Relaxed structures: MgCdTi2O6

A uniaxial stress strained MgCdTi2O6 along [1-100]. Positive strain is tensile. The atoms and the rest of the lattice relaxed, so that the only stress is the imposed one.

MgCdTi2O6 (R3), relaxed in PBE (VASP):
{"group": "R3", "cell": {"a": 5.211, "c": 14.443}, "sites": [["Cd", "3a", 0, 0, 0.3656], ["Mg", "3a", 0, 0, 0.6445], ["O", "9b", 0.0159, 0.4064, 0.4206], ["O", "9b", 0.0235, 0.6806, 0.9082], ["Ti", "3a", 0, 0, 0.1484], ["Ti", "3a", 0, 0, 0.855]]}

MgCdTi2O6 (R3), -1.2% uniaxial strain along [1-100], relaxed in PBE (VASP):
10
Lattice="2.9815 -4.8332 -0.0072 -1.4771 -4.8208 2.6117 -1.477 -4.8286 -2.6259" pbc="T T T"
O -0.031 -8.33 -1.856
O 1.752 -6.1 -1.122
O -1.794 -6.091 -0.995
Ti 0.03 -12.381 -0.022
Mg 0.011 -9.337 -0.016
Cd 0.018 -5.291 0.002
Ti -0.005 -2.153 0
O -1.529 -8.319 0.949
O 1.601 -8.326 0.875
O 0.084 -6.086 2.079

MgCdTi2O6 (R3), +1.2% uniaxial strain along [1-100], relaxed in PBE (VASP):
10
Lattice="3.0343 -4.7961 0.0063 -1.5327 -4.8094 2.5983 -1.5325 -4.8024 -2.5854" pbc="T T T"
O -0.056 -8.277 -1.813
O 1.771 -6.052 -1.08
O -1.875 -6.063 -0.959
Ti -0.033 -12.322 0.021
Mg -0.013 -9.283 0.016
Cd -0.019 -5.273 -0.003
Ti 0.005 -2.135 0
O 1.617 -8.281 0.885
O -1.607 -8.289 0.959
O 0.056 -6.066 2.072

MgCdTi2O6 (R3), +2.4% uniaxial strain along [1-100], relaxed in PBE (VASP):
10
Lattice="3.0585 -4.7783 0.0122 -1.5629 -4.8064 2.591 -1.5621 -4.7927 -2.5653" pbc="T T T"
O -0.072 -8.252 -1.791
O 1.777 -6.03 -1.061
O -1.918 -6.053 -0.943
Ti -0.071 -12.297 0.041
Mg -0.028 -9.26 0.031
Cd -0.04 -5.266 -0.007
Ti 0.01 -2.128 -0.001
O 1.621 -8.263 0.89
O -1.649 -8.279 0.965
O 0.038 -6.059 2.066

MgCdTi2O6 (R3), +2.4% uniaxial strain along [1-100], other dimensions held, relaxed in PBE (VASP):
10
Lattice="3.0807 -4.8144 0 -1.5403 -4.8144 2.6054 -1.5403 -4.8144 -2.6054" pbc="T T T"
O -0.036 -8.298 -1.837
O 1.806 -6.077 -1.09
O -1.88 -6.079 -0.975
Ti -0.009 -12.356 0.006
Mg 0.009 -9.301 0.004
Cd -0.008 -5.285 -0.015
Ti 0.011 -2.132 -0.005
O 1.656 -8.303 0.888
O -1.619 -8.302 0.955
O 0.07 -6.083 2.07
